Relaxed structures: HfTi3Si2C6

In HfTi3Si2C6, every Si atom was replaced by Ge or Sn. Each began in the structure of HfTi3Si2C6, and the atoms and the lattice relaxed within its symmetry.

HfTi3Ge2C6 (P3m1), relaxed in PBEsol:
{"group": "P3m1", "cell": {"a": 3.327, "c": 16.322}, "sites": [["C", "1a", 0, 0, 0.2057], ["C", "1a", 0, 0, 0.533], ["C", "1b", "1/3", "2/3", 0.3678], ["C", "1b", "1/3", "2/3", 0.8811], ["C", "1c", "2/3", "1/3", 0.0387], ["C", "1c", "2/3", "1/3", 0.719], ["Ge", "1a", 0, 0, 0.3293], ["Ge", "1b", "1/3", "2/3", 0.002], ["Hf", "1a", 0, 0, 0.6673], ["Ti", "1b", "1/3", "2/3", 0.4943], ["Ti", "1c", "2/3", "1/3", 0.1651], ["Ti", "1c", "2/3", "1/3", 0.8429]]}

HfTi3Sn2C6 (P3m1), relaxed in PBEsol:
{"group": "P3m1", "cell": {"a": 3.46, "c": 16.591}, "sites": [["C", "1a", 0, 0, 0.2001], ["C", "1a", 0, 0, 0.5369], ["C", "1b", "1/3", "2/3", 0.3809], ["C", "1b", "1/3", "2/3", 0.8667], ["C", "1c", "2/3", "1/3", 0.0444], ["C", "1c", "2/3", "1/3", 0.7133], ["Hf", "1a", 0, 0, 0.6681], ["Sn", "1a", 0, 0, 0.3337], ["Sn", "1b", "1/3", "2/3", 0.9989], ["Ti", "1b", "1/3", "2/3", 0.5028], ["Ti", "1c", "2/3", "1/3", 0.1662], ["Ti", "1c", "2/3", "1/3", 0.8342]]}

HfTi3Ge2C6 (P3m1), held on the lattice of HfTi3Si2C6, relaxed in r2SCAN:
{"group": "P3m1", "cell": {"a": 3.286, "c": 16.185}, "sites": [["C", "1a", 0, 0, 0.2062], ["C", "1a", 0, 0, 0.5329], ["C", "1b", "1/3", "2/3", 0.3666], ["C", "1b", "1/3", "2/3", 0.8823], ["C", "1c", "2/3", "1/3", 0.0389], ["C", "1c", "2/3", "1/3", 0.7194], ["Ge", "1a", 0, 0, 0.3287], ["Ge", "1b", "1/3", "2/3", 0.0025], ["Hf", "1a", 0, 0, 0.6671], ["Ti", "1b", "1/3", "2/3", 0.493], ["Ti", "1c", "2/3", "1/3", 0.1651], ["Ti", "1c", "2/3", "1/3", 0.8436]]}

HfTi3Ge2C6 (P3m1), held on the lattice of HfTi3Si2C6, relaxed in PBEsol:
{"group": "P3m1", "cell": {"a": 3.27, "c": 16.104}, "sites": [["C", "1a", 0, 0, 0.2061], ["C", "1a", 0, 0, 0.5325], ["C", "1b", "1/3", "2/3", 0.3671], ["C", "1b", "1/3", "2/3", 0.8819], ["C", "1c", "2/3", "1/3", 0.0387], ["C", "1c", "2/3", "1/3", 0.7195], ["Ge", "1a", 0, 0, 0.3293], ["Ge", "1b", "1/3", "2/3", 0.0027], ["Hf", "1a", 0, 0, 0.6665], ["Ti", "1b", "1/3", "2/3", 0.4936], ["Ti", "1c", "2/3", "1/3", 0.1649], ["Ti", "1c", "2/3", "1/3", 0.8433]]}
